Relaxed structures: MgSn2O3

Sheets with different numbers of (010) layers were taken from layered MgSn2O3, stacked as in the bulk. Indices refer to the conventional cell of the ordered crystal (Cmc21). Each sheet stands free in vacuum, and its atoms and in-plane lattice relaxed.

MgSn2O3 (Cmc21), relaxed in PBE+D3(BJ) (VASP):
{"group": "Cmc2_1", "cell": {"a": 3.345, "b": 20.954, "c": 5.793}, "sites": [["Mg", "4a", 0, 0.267, 0.5249], ["O", "4a", 0, 0.0656, 0.313], ["O", "4a", 0, 0.2614, 0.8701], ["O", "4a", 0, 0.3622, 0.5507], ["Sn", "4a", 0, 0.0758, 0.9458], ["Sn", "4a", 0, 0.3763, 0.9364]]}

A sheet of MgSn2O3 (Cmc21), 1 layer, relaxed in PBE+D3(BJ) (VASP):
12
Lattice="3.3427 0 0 0 5.8318 0 0 0 20.6149" pbc="T T F"
O 0 1.063 6.537
Sn 0 3.168 6.636
Sn 1.671 0.341 7.695
O 1.671 2.659 7.948
Mg 1.671 2.81 9.938
O 1.671 0.801 10.066
O 0 3.717 10.548
Mg 0 5.726 10.677
O 0 5.575 12.667
Sn 0 3.257 12.92
Sn 1.671 0.252 13.979
O 1.671 3.979 14.078

A sheet of MgSn2O3 (Cmc21), 2 layers, relaxed in PBE+D3(BJ) (VASP):
24
Lattice="3.3439 0 0 0 5.8139 0 0 0 31.1616" pbc="T T F"
O 0 1.039 6.58
Sn 0 3.144 6.682
Sn 1.672 0.322 7.739
O 1.672 2.633 7.993
Mg 1.672 2.784 9.985
O 1.672 0.779 10.111
O 0 3.684 10.589
Mg 0 5.687 10.71
O 0 5.536 12.7
Sn 0 3.296 12.991
Sn 1.672 0.327 14.001
O 1.672 4.013 14.207
O 1.672 1.106 16.955
Sn 1.672 3.234 17.161
Sn 0 0.389 18.171
O 0 2.629 18.462
Mg 0 2.78 20.451
O 0 0.777 20.572
O 1.672 3.686 21.05
Mg 1.672 5.691 21.176
O 1.672 5.54 23.169
Sn 1.672 3.229 23.423
Sn 0 0.237 24.48
O 0 3.946 24.582
